Relaxed structures: ScGa3O6

Biaxial strain was applied to ScGa3O6 in the (001) plane. Positive strain is tensile. Indices refer to the conventional cell of the ordered crystal (Cm). The atoms and the rest of the lattice relaxed, so that the only stress is the imposed one.

ScGa3O6 (Cm), +1% biaxial strain in the (001) plane, relaxed in PBEsol (VASP):
{"group": "Cm", "cell": {"a": 12.665, "b": 3.14, "c": 5.852, "beta": 103.35}, "sites": [["Ga", "2a", 0.0863, 0, 0.7875], ["Ga", "2a", 0.3445, 0, 0.6908], ["Ga", "2a", 0.4083, 0.5, 0.2072], ["O", "2a", 0.0045, 0.5, 0.7404], ["O", "2a", 0.1608, 0, 0.0963], ["O", "2a", 0.1769, 0, 0.5766], ["O", "2a", 0.3307, 0.5, 0.4436], ["O", "2a", 0.3421, 0.5, 0.8908], ["O", "2a", 0.4892, 0, 0.2525], ["Sc", "2a", 0.1568, 0.5, 0.3143]]}

ScGa3O6 (Cm), +2% biaxial strain in the (001) plane, relaxed in PBEsol (VASP):
{"group": "Cm", "cell": {"a": 12.791, "b": 3.172, "c": 5.822, "beta": 103.55}, "sites": [["Ga", "2a", 0.09, 0, 0.7906], ["Ga", "2a", 0.1551, 0.5, 0.3089], ["Ga", "2a", 0.4151, 0.5, 0.2146], ["O", "2a", 0.0105, 0.5, 0.7464], ["O", "2a", 0.1562, 0, 0.1092], ["O", "2a", 0.1699, 0, 0.5583], ["O", "2a", 0.3229, 0.5, 0.4223], ["O", "2a", 0.3415, 0.5, 0.9035], ["O", "2a", 0.4957, 0, 0.2607], ["Sc", "2a", 0.3432, 0, 0.6857]]}

ScGa3O6 (Cm), +3% biaxial strain in the (001) plane, relaxed in PBEsol (VASP):
{"group": "Cm", "cell": {"a": 12.916, "b": 3.203, "c": 5.797, "beta": 103.82}, "sites": [["Ga", "2a", 0.0886, 0, 0.7888], ["Ga", "2a", 0.1545, 0.5, 0.3088], ["Ga", "2a", 0.4161, 0.5, 0.2164], ["O", "2a", 0.0104, 0.5, 0.7455], ["O", "2a", 0.1545, 0, 0.1097], ["O", "2a", 0.1704, 0, 0.5602], ["O", "2a", 0.3228, 0.5, 0.4212], ["O", "2a", 0.3435, 0.5, 0.9028], ["O", "2a", 0.4957, 0, 0.2614], ["Sc", "2a", 0.3435, 0, 0.6854]]}

ScGa3O6 (Cm), +3% biaxial strain in the (001) plane, other dimensions held, relaxed in PBEsol (VASP):
{"group": "Cm", "cell": {"a": 12.916, "b": 3.203, "c": 5.894, "beta": 103.59}, "sites": [["Ga", "2a", 0.0901, 0, 0.7919], ["Ga", "2a", 0.1536, 0.5, 0.3101], ["Ga", "2a", 0.4145, 0.5, 0.2128], ["O", "2a", 0.0117, 0.5, 0.7466], ["O", "2a", 0.1533, 0, 0.1111], ["O", "2a", 0.1705, 0, 0.561], ["O", "2a", 0.3227, 0.5, 0.4204], ["O", "2a", 0.3449, 0.5, 0.9008], ["O", "2a", 0.4944, 0, 0.2618], ["Sc", "2a", 0.3443, 0, 0.6834]]}
